Monoclinic Sc5Sn4 from first principles

Sc5Sn4 was derived from Sc5Ge4 (C2/m) by replacing Ge by Sn.

We optimised the atoms and lattice with plane-wave r2SCAN, keeping the symmetry. For comparison we relaxed it with the hybrid HSE06 and PBEsol.

Computing times, on virtual CPUs of a shared Intel Xeon server
Method | k-points | One run
r2SCAN | 9×9×4 | 2.8 min on 1 CPU
PBEsol | 9×9×4 | 85 s on 1 CPU
r2SCAN+SOC | 9×9×4 | 4.8 min on 4 CPUs
HSE06 | 9×9×4 | 87 s on 12 CPUs
One run is the wall time to compute the 9-atom cell from scratch, at fixed geometry with those k-points, plus any analysis of its bands, orbitals and charges, which differs between methods.

HSE06 tends to make a metal's bands too wide and its moments too large, so a GGA is often nearer to measurement. The density of states is a broadened average over interpolated bands, and can be 20% or more from the value at the Fermi level itself.

The crystal is monoclinic (C2/m). Its primitive cell in JSON:
{"lattice_angstrom": [[5.3758, -2.1971, -0.1145], [5.3758, 2.1971, -0.1145], [-4.0606, 0.0, 9.17]], "species": ["Sc", "Sc", "Sc", "Sc", "Sc", "Sn", "Sn", "Sn", "Sn"], "fractional": [[0.0, 0.0, 0.0], [0.0839, 0.0839, 0.3906], [0.9161, 0.9161, 0.6094], [0.2421, 0.2421, 0.8396], [0.7579, 0.7579, 0.1604], [0.351, 0.351, 0.3855], [0.649, 0.649, 0.6145], [0.4576, 0.4576, 0.1588], [0.5424, 0.5424, 0.8412]]}

Method | Formation energy (eV/atom) | Volume per atom (Å³) | Bulk modulus (GPa) | Density of states at E_F (states/eV per atom)
r2SCAN | −0.649 | 23.84 | n/a | 0.72
HSE06 | −0.642 | 23.75 | n/a | 0.57
PBEsol | −0.650 | 23.10 | 75 | 0.77

It has no band gap in r2SCAN, and the states at the Fermi level are mainly Sc d. It has none in HSE06 either.

At 0 K, PBEsol finds no imaginary vibration at the zone centre, though the machine-learned potential SevenNet-0 finds it unstable, with imaginary vibration in a supercell of 36 atoms (down to 30i cm⁻¹).